Ag3LiS2 (R-3m)

This crystal was modelled from Ag3CuS2 (R-3m) by replacing Cu by Li.

How was it computed?
The geometry is from PBEsol (our DFT code, 420 eV cutoff) under symmetry constraints. Single-point runs followed with the hybrid HSE06 (Quantum ESPRESSO).

Computing times, on virtual CPUs of a shared AMD EPYC server
Method | k-points | One run
PBEsol (our DFT code) | 5×5×5 | 11 s on 1 CPU
r2SCAN (our DFT code) | 5×5×5 | 12 s on 1 CPU
SCAN+rVV10 (VASP) | 5×5×5 | not given
HSE06 (Quantum ESPRESSO) | 3×3×3 | not given
LC-ωPBE (VASP) | 3×3×3 | not given
One run is the wall time to compute the 6-atom cell from scratch, at fixed geometry with those k-points, plus any analysis of its bands, orbitals and charges, which differs between methods.

The cell's proportions changed by 58% as it relaxed. A machine-learned potential finds that this structure, once disturbed, distorts and gains at least 23 meV per atom. The HSE06 k-mesh misses a band edge, which was reached by a step of 0.14 eV along the PBEsol bands. The formation energy's elemental references include the S8 molecule.

Where are the atoms?
The crystal is trigonal (R-3m). Its primitive cell in POSCAR format:
Ag3LiS2
1.0
3.3164 1.9147 3.6283
-3.3164 1.9147 3.6283
0 -3.8294 3.6283
S Li Ag
2 1 3
Direct
0.287 0.287 0.287
0.713 0.713 0.713
0.5 0.5 0.5
0 0 0.5
0.5 0 0
0 0.5 0

What does the calculation predict?
Band gap (eV): PBEsol gives 2.12, HSE06 gives 3.13
Formation energy (eV/atom): PBEsol gives −0.264
Volume per atom (Å³): PBEsol gives 23.04
Harmonic-mean electron mass (m_e): PBEsol gives 0.389

In PBEsol the gap is indirect; the valence edge is mainly S p, Ag d and Ag s; the conduction edge is mainly Ag p and Li p. LC-ωPBE typically makes a semiconductor's gap 4.5 eV too wide. The hybrid LC-ωPBE in the program VASP disagrees on the band gap, giving 7.57 eV. r2SCAN in our DFT code disagrees on the harmonic-mean electron mass, giving 0.612 m_e. The machine-learned potential PET-OMat-S has no result, as it relaxes the crystal to another structure.

What is known of its stability?
At 0 K, PBEsol finds it unstable, with imaginary vibration at the zone centre (down to 90i cm⁻¹).